Relaxed structures: Cd2OSe

Films of Cd2OSe with (100) faces were cut to different thicknesses. Each has the bulk's composition, and bare surfaces. Indices refer to the conventional cell of the ordered crystal (Cmc21). The in-plane lattice was held at the bulk's, and all atoms relaxed.

The (100) surface of Cd2OSe (Cmc21), 3.7 Å film, relaxed in r2SCAN:
16
Lattice="6.2613 0 0 0 13.7925 0 0 0 14.8661" pbc="T T F"
O 1.037 5.875 5.881
O 4.167 7.918 5.881
Cd 3 6.238 6.443
Cd 6.131 7.555 6.443
Se 1.307 1.906 6.632
Se 4.438 11.887 6.632
Cd 0.184 4.183 6.79
Cd 3.315 9.61 6.79
Cd 3.315 2.714 8.076
Cd 0.184 11.079 8.076
Se 4.438 4.99 8.234
Se 1.307 8.802 8.234
Cd 6.131 0.658 8.423
Cd 3 13.134 8.423
O 4.167 1.021 8.985
O 1.037 12.771 8.985

The (100) surface of Cd2OSe (Cmc21), 3.7 Å film, relaxed in PBEsol:
16
Lattice="6.2163 0 0 0 13.7415 0 0 0 14.8661" pbc="T T F"
O 1.033 5.868 5.915
O 4.141 7.874 5.915
Cd 2.986 6.202 6.513
Cd 6.094 7.54 6.513
Se 1.294 1.924 6.588
Se 4.402 11.818 6.588
Cd 0.177 4.182 6.825
Cd 3.285 9.559 6.825
Cd 3.285 2.689 8.041
Cd 0.177 11.053 8.041
Se 4.402 4.947 8.278
Se 1.294 8.794 8.278
Cd 6.094 0.669 8.353
Cd 2.986 13.073 8.353
O 4.141 1.003 8.951
O 1.033 12.739 8.951

The (100) surface of Cd2OSe (Cmc21), 5.6 Å film, relaxed in r2SCAN:
24
Lattice="6.2613 0 0 0 13.7925 0 0 0 16.7322" pbc="T T F"
Se 1.003 2.306 6.22
Se 4.134 11.486 6.22
O 1.029 5.665 6.72
O 4.159 8.127 6.72
Cd 2.742 6.702 6.763
Cd 5.872 7.091 6.763
Cd 3.445 2.407 6.862
Cd 0.314 11.386 6.862
Cd 0.301 0.894 8.366
O 4.335 1.108 8.366
Cd 0.7 4.117 8.366
Se 4.206 4.606 8.366
Se 1.075 9.187 8.366
Cd 3.831 9.676 8.366
O 1.204 12.684 8.366
Cd 3.432 12.898 8.366
Cd 3.445 2.407 9.87
Cd 0.314 11.386 9.87
O 1.029 5.665 10.012
Cd 2.742 6.702 9.97
Cd 5.872 7.091 9.97
O 4.159 8.127 10.012
Se 1.003 2.306 10.512
Se 4.134 11.486 10.512

The (100) surface of Cd2OSe (Cmc21), 5.6 Å film, relaxed in PBEsol:
24
Lattice="6.2163 0 0 0 13.7415 0 0 0 16.7322" pbc="T T F"
Se 0.978 2.324 6.232
Se 4.086 11.417 6.232
O 1.036 5.63 6.709
O 4.144 8.112 6.709
Cd 2.733 6.685 6.785
Cd 5.841 7.056 6.785
Cd 3.401 2.418 6.887
Cd 0.293 11.323 6.887
Cd 0.314 0.906 8.366
O 4.303 1.1 8.366
Cd 0.69 4.091 8.366
Se 4.189 4.596 8.366
Se 1.081 9.146 8.366
Cd 3.798 9.65 8.366
O 1.195 12.641 8.366
Cd 3.422 12.836 8.366
Cd 3.401 2.418 9.845
Cd 0.293 11.323 9.845
Cd 2.733 6.685 9.947
Cd 5.841 7.056 9.947
O 1.036 5.63 10.023
O 4.144 8.112 10.023
Se 0.978 2.324 10.5
Se 4.086 11.417 10.5

The (100) surface of Cd2OSe (Cmc21), 7.5 Å film, relaxed in r2SCAN:
32
Lattice="6.2613 0 0 0 13.7925 0 0 0 18.5983" pbc="T T F"
O 0.982 5.667 5.553
O 4.112 8.126 5.553
Cd 2.797 6.567 5.682
Cd 5.928 7.225 5.682
Se 1.002 1.8 7.011
Se 4.133 11.992 7.011
Se 4.186 4.665 7.169
Se 1.055 9.128 7.169
Cd 0.627 4.383 7.285
Cd 3.758 9.41 7.285
Cd 3.365 2.286 7.909
Cd 0.234 11.507 7.909
O 1.078 5.719 9.062
O 4.209 8.074 9.062
Cd 0.151 0.863 9.318
Cd 3.281 6.033 9.28
Cd 0.151 7.759 9.28
Cd 3.281 12.929 9.318
O 4.209 1.178 9.537
O 1.078 12.615 9.537
Cd 0.234 4.611 10.69
Cd 3.365 9.182 10.69
Cd 3.758 2.513 11.314
Cd 0.627 11.279 11.314
Se 1.055 2.232 11.429
Se 4.186 11.561 11.429
Se 4.133 5.096 11.587
Se 1.002 8.697 11.587
Cd 5.928 0.329 12.916
Cd 2.797 13.463 12.916
O 4.112 1.229 13.045
O 0.982 12.563 13.045

The (100) surface of Cd2OSe (Cmc21), 7.5 Å film, relaxed in PBEsol:
32
Lattice="6.2163 0 0 0 13.7415 0 0 0 18.5983" pbc="T T F"
O 0.971 5.633 5.573
O 4.079 8.109 5.573
Cd 2.764 6.56 5.738
Cd 5.872 7.182 5.738
Se 0.994 1.82 7
Se 4.102 11.922 7
Se 4.161 4.668 7.195
Se 1.053 9.074 7.195
Cd 0.622 4.376 7.323
Cd 3.73 9.366 7.323
Cd 3.325 2.31 7.926
Cd 0.217 11.432 7.926
O 1.078 5.702 9.089
O 4.186 8.039 9.089
Cd 0.171 0.873 9.289
Cd 3.279 5.998 9.31
Cd 0.171 7.744 9.31
Cd 3.279 12.868 9.289
O 4.186 1.169 9.509
O 1.078 12.573 9.509
Cd 0.217 4.561 10.672
Cd 3.325 9.181 10.672
Cd 3.73 2.495 11.275
Cd 0.622 11.246 11.275
Se 1.053 2.203 11.404
Se 4.161 11.539 11.404
Se 4.102 5.051 11.599
Se 0.994 8.691 11.599
Cd 5.872 0.311 12.86
Cd 2.764 13.43 12.86
O 4.079 1.238 13.026
O 0.971 12.503 13.026

The (100) surface of Cd2OSe (Cmc21), 9.3 Å film, relaxed in r2SCAN:
40
Lattice="6.2613 0 0 0 13.7925 0 0 0 20.4644" pbc="T T F"
Se 0.848 2.4 6.166
Se 3.978 11.393 6.166
O 1.069 5.679 6.707
O 4.2 8.113 6.707
Cd 2.85 6.611 6.776
Cd 5.981 7.181 6.776
Cd 3.175 2.442 7.085
Cd 0.044 11.351 7.085
Cd 0.112 0.841 8.097
Cd 3.242 12.951 8.097
Se 4.193 4.606 8.271
Se 1.063 9.186 8.271
O 4.209 1.086 8.419
Cd 0.638 4.312 8.377
Cd 3.768 9.481 8.377
O 1.079 12.707 8.419
Se 1.122 2.306 10.232
Cd 3.881 2.317 10.232
O 1 5.709 10.232
Cd 3.107 6.188 10.232
Cd 6.237 7.605 10.232
O 4.131 8.084 10.232
Cd 0.75 11.475 10.232
Se 4.252 11.486 10.232
O 4.209 1.086 12.046
O 1.079 12.707 12.046
Cd 0.638 4.312 12.087
Cd 3.768 9.481 12.087
Se 4.193 4.606 12.193
Se 1.063 9.186 12.193
Cd 0.112 0.841 12.368
Cd 3.242 12.951 12.368
Cd 3.175 2.442 13.38
Cd 0.044 11.351 13.38
Cd 2.85 6.611 13.688
Cd 5.981 7.181 13.688
O 1.069 5.679 13.757
O 4.2 8.113 13.757
Se 0.848 2.4 14.298
Se 3.978 11.393 14.298

The (100) surface of Cd2OSe (Cmc21), 9.3 Å film, relaxed in PBEsol:
40
Lattice="6.2163 0 0 0 13.7415 0 0 0 20.4644" pbc="T T F"
Se 0.813 2.441 6.205
Se 3.921 11.3 6.205
O 1.074 5.648 6.702
O 4.183 8.093 6.702
Cd 2.848 6.584 6.817
Cd 5.956 7.158 6.817
Cd 3.114 2.437 7.151
Cd 0.005 11.304 7.151
Cd 0.129 0.856 8.114
Cd 3.237 12.886 8.114
Se 4.168 4.585 8.297
Se 1.06 9.156 8.297
O 4.183 1.073 8.432
Cd 0.628 4.296 8.387
Cd 3.737 9.445 8.387
O 1.075 12.669 8.432
Se 1.13 2.309 10.232
Cd 3.867 2.333 10.232
O 0.984 5.684 10.232
Cd 3.088 6.155 10.232
Cd 6.196 7.586 10.232
O 4.092 8.058 10.232
Cd 0.758 11.409 10.232
Se 4.238 11.432 10.232
O 4.183 1.073 12.033
O 1.075 12.669 12.033
Cd 0.628 4.296 12.077
Cd 3.737 9.445 12.077
Se 4.168 4.585 12.168
Se 1.06 9.156 12.168
Cd 0.129 0.856 12.35
Cd 3.237 12.886 12.35
Cd 3.114 2.437 13.314
Cd 0.005 11.304 13.314
Cd 2.848 6.584 13.648
Cd 5.956 7.158 13.648
O 1.074 5.648 13.762
O 4.183 8.093 13.762
Se 0.813 2.441 14.259
Se 3.921 11.3 14.259
